Relaxed structures: Hf4TaSe10

The amount of Bi in Hf4TaSe10 was varied, by putting it in place of one Hf atom (site 1 of 2) in cells of 60 and 15 atoms. In each cell the atoms and the lattice relaxed.

Hf4TaSe10 (P-3m1), relaxed in r2SCAN+rVV10 (VASP):
{"group": "P-3m1", "cell": {"a": 3.7, "c": 31.09}, "sites": [["Hf", "2c", 0, 0, 0.1005], ["Hf", "2c", 0, 0, 0.3014], ["Se", "2d", "1/3", "2/3", 0.0498], ["Se", "2d", "1/3", "2/3", 0.2507], ["Se", "2d", "1/3", "2/3", 0.4503], ["Se", "2d", "1/3", "2/3", 0.6478], ["Se", "2d", "1/3", "2/3", 0.8488], ["Ta", "1b", 0, 0, 0.5]]}

Hf4TaSe10 (P-3m1), relaxed in optB88-vdW (SIESTA):
{"group": "P-3m1", "cell": {"a": 3.737, "c": 31.071}, "sites": [["Hf", "2c", 0, 0, 0.1005], ["Hf", "2c", 0, 0, 0.3013], ["Se", "2d", "1/3", "2/3", 0.0493], ["Se", "2d", "1/3", "2/3", 0.2502], ["Se", "2d", "1/3", "2/3", 0.4496], ["Se", "2d", "1/3", "2/3", 0.6474], ["Se", "2d", "1/3", "2/3", 0.8483], ["Ta", "1b", 0, 0, 0.5]]}

Bi substituting for Hf (site 1 of 2) in Hf4TaSe10 (P-3m1), 6.25% Bi, relaxed in r2SCAN+D3(BJ) (our DFT code):
{"group": "P3m1", "cell": {"a": 7.438, "c": 31.04}, "sites": [["Bi", "1a", 0, 0, 0.8994], ["Hf", "1a", 0, 0, 0.1012], ["Hf", "1a", 0, 0, 0.3018], ["Hf", "1a", 0, 0, 0.6977], ["Hf", "3d", 0.0002, 0.5001, 0.1014], ["Hf", "3d", 0.5, 0, 0.3018], ["Hf", "3d", 0.5, 0, 0.8993], ["Hf", "3d", 0.5001, 0.0002, 0.6976], ["Se", "1b", "1/3", "2/3", 0.1522], ["Se", "1b", "1/3", "2/3", 0.3526], ["Se", "1b", "1/3", "2/3", 0.5492], ["Se", "1b", "1/3", "2/3", 0.7478], ["Se", "1b", "1/3", "2/3", 0.9502], ["Se", "1c", "2/3", "1/3", 0.051], ["Se", "1c", "2/3", "1/3", 0.2514], ["Se", "1c", "2/3", "1/3", 0.4505], ["Se", "1c", "2/3", "1/3", 0.6467], ["Se", "1c", "2/3", "1/3", 0.8483], ["Se", "3d", 0.1666, 0.3332, 0.6468], ["Se", "3d", 0.1667, 0.3333, 0.2514], ["Se", "3d", 0.1667, 0.3333, 0.4505], ["Se", "3d", 0.1668, 0.3336, 0.0509], ["Se", "3d", 0.1761, 0.3522, 0.8467], ["Se", "3d", 0.3332, 0.1666, 0.1521], ["Se", "3d", 0.3333, 0.1667, 0.5492], ["Se", "3d", 0.3333, 0.1667, 0.3526], ["Se", "3d", 0.3336, 0.1668, 0.748], ["Se", "3d", 0.3524, 0.1762, 0.9519], ["Ta", "1a", 0, 0, 0.4999], ["Ta", "3d", 0, 0.5, 0.4999]]}

Bi substituting for Hf (site 1 of 2) in Hf4TaSe10 (P-3m1), 6.25% Bi, relaxed in rVV10 (our DFT code):
{"group": "P3m1", "cell": {"a": 7.533, "c": 31.035}, "sites": [["Bi", "1a", 0, 0, 0.8994], ["Hf", "1a", 0, 0, 0.1011], ["Hf", "1a", 0, 0, 0.3017], ["Hf", "1a", 0, 0, 0.6979], ["Hf", "3d", 0, 0.5, 0.3017], ["Hf", "3d", 0.0002, 0.5001, 0.1014], ["Hf", "3d", 0.5, 0, 0.8994], ["Hf", "3d", 0.5001, 0.0002, 0.6977], ["Se", "1b", "1/3", "2/3", 0.1532], ["Se", "1b", "1/3", "2/3", 0.3535], ["Se", "1b", "1/3", "2/3", 0.5502], ["Se", "1b", "1/3", "2/3", 0.7488], ["Se", "1b", "1/3", "2/3", 0.9515], ["Se", "1c", "2/3", "1/3", 0.0502], ["Se", "1c", "2/3", "1/3", 0.2503], ["Se", "1c", "2/3", "1/3", 0.4494], ["Se", "1c", "2/3", "1/3", 0.6458], ["Se", "1c", "2/3", "1/3", 0.8473], ["Se", "3d", 0.1665, 0.333, 0.6459], ["Se", "3d", 0.1667, 0.3333, 0.2503], ["Se", "3d", 0.1667, 0.3333, 0.4494], ["Se", "3d", 0.1668, 0.3336, 0.0499], ["Se", "3d", 0.1776, 0.3552, 0.8455], ["Se", "3d", 0.333, 0.1665, 0.153], ["Se", "3d", 0.3333, 0.1667, 0.5502], ["Se", "3d", 0.3334, 0.1667, 0.3535], ["Se", "3d", 0.3336, 0.1668, 0.7491], ["Se", "3d", 0.3552, 0.1776, 0.9533], ["Ta", "1a", 0, 0, 0.4998], ["Ta", "3d", 0.5, 0, 0.4998]]}

Bi substituting for Hf (site 1 of 2) in Hf4TaSe10 (P-3m1), 25% Bi, relaxed in r2SCAN+D3(BJ) (our DFT code):
15
Lattice="1.8662 -3.2324 0 1.8662 3.2324 0 0 0 31.3736" pbc="T T T"
Se 1.866 1.077 1.734
Hf 0 0 3.295
Se 1.866 -1.077 4.865
Se 1.866 1.077 7.949
Hf 0 0 9.508
Se 1.866 -1.077 11.079
Se 1.866 1.077 14.118
Ta 0 0 15.644
Se 1.866 -1.077 17.169
Se 1.866 1.077 20.197
Hf 0 0 21.77
Se 1.866 -1.077 23.328
Se 1.866 1.077 26.391
Bi 0 0 28.216
Se 1.866 -1.077 30.038

Bi substituting for Hf (site 1 of 2) in Hf4TaSe10 (P-3m1), 25% Bi, relaxed in rVV10 (our DFT code):
15
Lattice="1.8902 -3.2739 0 1.8902 3.2739 0 0 0 31.4409" pbc="T T T"
Se 1.89 1.091 1.737
Hf 0 0 3.328
Se 1.89 -1.091 4.926
Se 1.89 1.091 7.944
Hf 0 0 9.532
Se 1.89 -1.091 11.132
Se 1.89 1.091 14.11
Ta 0 0 15.668
Se 1.89 -1.091 17.224
Se 1.89 1.091 20.191
Hf 0 0 21.794
Se 1.89 -1.091 23.381
Se 1.89 1.091 26.382
Bi 0 0 28.28
Se 1.89 -1.091 30.175

Bi substituting for Hf (site 1 of 2) in Hf4TaSe10 (P-3m1), 25% Bi, relaxed in r2SCAN+rVV10 (VASP):
15
Lattice="1.8661 -3.2321 0 1.8661 3.2321 0 0 0 31.4468" pbc="T T T"
Se 1.866 1.077 1.755
Hf 0 0 3.314
Se 1.866 -1.077 4.882
Se 1.866 1.077 7.972
Hf 0 0 9.53
Se 1.866 -1.077 11.099
Se 1.866 1.077 14.145
Ta 0 0 15.677
Se 1.866 -1.077 17.209
Se 1.866 1.077 20.241
Hf 0 0 21.813
Se 1.866 -1.077 23.369
Se 1.866 1.077 26.445
Bi 0 0 28.283
Se 1.866 -1.077 30.119

Bi substituting for Hf (site 1 of 2) in Hf4TaSe10 (P-3m1), 25% Bi, relaxed in optB88-vdW (SIESTA):
15
Lattice="1.8867 -3.2678 0 1.8867 3.2678 0 0 0 31.5024" pbc="T T T"
Se 1.887 1.089 1.778
Hf 0 0 3.351
Se 1.887 -1.089 4.93
Se 1.887 1.089 7.989
Hf 0 0 9.559
Se 1.887 -1.089 11.139
Se 1.887 1.089 14.141
Ta 0 0 15.689
Se 1.887 -1.089 17.237
Se 1.887 1.089 20.242
Hf 0 0 21.824
Se 1.887 -1.089 23.393
Se 1.887 1.089 26.427
Bi 0 0 28.333
Se 1.887 -1.089 30.236
